Trigonal SnZn3SSe3 from first principles

SnZn3SSe3 was built from MgZn3SSe3 (P3m1; itself made from ZnSe by substitution) by replacing Mg by Cd, then replacing Cd by Sn.

Method
HSE06: hybrid DFT (our DFT code), gave the structure
r2SCAN: meta-GGA DFT (our DFT code), relaxed for itself
MACE-MPA-0: machine-learned potential, relaxed for itself

Computing times, on virtual CPUs of a shared Intel Xeon server
Method | k-points | One run
HSE06 (our DFT code) | 5×5×2 | 2.9 min on 2 CPUs
r2SCAN (our DFT code) | 7×7×2 | 1.9 min on 1 CPU
LAK (VASP) | 7×7×2 | not given
DSH (VASP) | 4×4×1 | not given
MACE-MPA-0 | n/a | under 1 s on 1 CPU
One run is the wall time to compute the 8-atom cell from scratch, at fixed geometry with those k-points, plus any analysis of its bands, orbitals and charges, which differs between methods. One run of DSH (VASP) leaves out the run for its permittivity. Semilocal runs correct the energies, forces and stresses of HSE06 (our DFT code) for a coarse k-mesh, and a single run's time leaves them out.

A machine-learned potential finds that this structure, once disturbed, distorts and gains at least 41 meV per atom. The formation energy's elemental references include the S8 molecule. The HSE06 k-mesh is coarse, which can put its gap about 0.05 eV off.

Structure
The crystal is trigonal (P3m1). Its primitive cell in POSCAR format:
SnZn3SSe3
1.0
3.997 0 0
-1.9985 3.4615 0
0 0 14.5898
Sn S Zn Se
1 1 3 3
Direct
0.6667 0.3333 0.7536
0.3333 0.6667 0.2028
0.3333 0.6667 0.0359
0.6667 0.3333 0.2416
0.3333 0.6667 0.47
0.6667 0.3333 0.4192
0.3333 0.6667 0.6465
0.6667 0.3333 0.9805

Sn has 4 Se at 2.79 to 3.31 Å.

Properties
Property | HSE06 | r2SCAN | MACE-MPA-0
Band gap (eV) | 0.94 | 0.41 | n/a
Formation energy (eV/atom) | −0.676 | −0.671 | −0.596
Volume per atom (Å³) | 25.23 | 24.83 | 25.46
Harmonic-mean electron mass (m_e) | n/a | 0.747 | n/a
Harmonic-mean hole mass (m_e) | n/a | 0.44 | n/a
Highest TO phonon at Γ (cm⁻¹) | 271 | 272 | 256

In HSE06 the gap is indirect. The hybrid DSH in the program VASP disagrees on the band gap, giving 1.32 eV.

Stability
At 0 K, HSE06 finds a vibration that is very soft or unstable.